Monoclinic Mg2CdIn2SiO8 from first principles

Mg2CdIn2SiO8 was built from Cd3In2SiO8 (Cm; itself made from InGaZnO4 by substitution) by replacing 66.7% of the Cd by Mg in an ordered pattern.

How was it computed?
We optimised the atoms and lattice with plane-wave PBE in VASP, keeping the symmetry. We then ran rSCAN (VASP) on the result. For comparison we relaxed it with the machine-learned potential SevenNet-0.

Computing times, on virtual CPUs of a shared server
Method | k-points | One run
PBE (VASP) | 8×4×8 | 3.9 min on 2 CPUs
rSCAN (VASP) | 8×4×8 | 11 min on 2 CPUs
SevenNet-0 | n/a | under 1 s on 1 CPU
One run is the wall time to compute the 14-atom cell from scratch, at fixed geometry with those k-points, plus any analysis of its bands, orbitals and charges, which differs between methods.

What does the calculation predict?
Property | Method and value
Band gap (eV) | PBE gives 1.41, rSCAN gives 1.84
Formation energy (eV/atom) | PBE gives −2.020, SevenNet-0 gives −2.042
Volume per atom (Å³) | PBE gives 12.39, SevenNet-0 gives 12.43
Bulk modulus (GPa) | SevenNet-0 gives 127
Harmonic-mean electron mass (m_e) | PBE gives 0.265, rSCAN gives 0.287

In PBE the valence edge is mainly O p; the conduction edge is mainly In s and O s.

What is known of its stability?
At 0 K, SevenNet-0 finds no imaginary vibration in a supercell of 28 atoms.

Where are the atoms?
The crystal is monoclinic (Cm). Its primitive cell in extended XYZ format, in Å:
14
Lattice="-3.3305 0 0 0 -5.9981 -0.0153 1.6652 1.0293 8.6879" pbc="T T T"
O 0 0.098 7.644
O 0 -1.936 1.142
O 0 0.339 3.141
O 0 -1.816 5.056
O -1.665 -2.983 7.907
O -1.665 -5.099 1.308
O -1.665 -3.268 3.089
O -1.665 -5.121 4.9
Si -1.665 -4.937 3.094
Mg 0 0.022 5.605
Mg 0 -2.11 3.114
Cd -1.665 -3.032 5.714
In 0 -0.016 0.136
In -1.665 -2.951 0.178